Relaxed structures: TiSiC2

One point defect at a time was put into TiSiC2: Si-on-C antisite (next to 3 Si and 1 Ti); Ti vacancy. The perfect cell has 32 atoms. Its lattice was held, and the atoms relaxed.

A neutral Si-on-C antisite (next to 3 Si and 1 Ti) in TiSiC2 (P63mc), 32-atom cell, relaxed in PBEsol:
{"group": "P3m1", "cell": {"a": 6.444, "c": 10.272}, "sites": [["C", "1a", 0, 0, 0.9779], ["C", "1b", "1/3", "2/3", 0.7545], ["C", "1c", "2/3", "1/3", 0.2488], ["C", "3d", 0.0029, 0.5014, 0.9928], ["C", "3d", 0.1639, 0.3277, 0.2489], ["C", "3d", 0.3524, 0.1762, 0.7595], ["C", "3d", 0.5003, 0.0005, 0.4781], ["Si", "1a", 0, 0, 0.5262], ["Si", "1b", "1/3", "2/3", 0.938], ["Si", "1c", "2/3", "1/3", 0.4294], ["Si", "3d", 0.1771, 0.3542, 0.4287], ["Si", "3d", 0.348, 0.174, 0.9413], ["Ti", "1a", 0, 0, 0.1838], ["Ti", "1a", 0, 0, 0.7628], ["Ti", "3d", 0.0005, 0.5002, 0.1951], ["Ti", "3d", 0.0014, 0.5007, 0.6846]]}
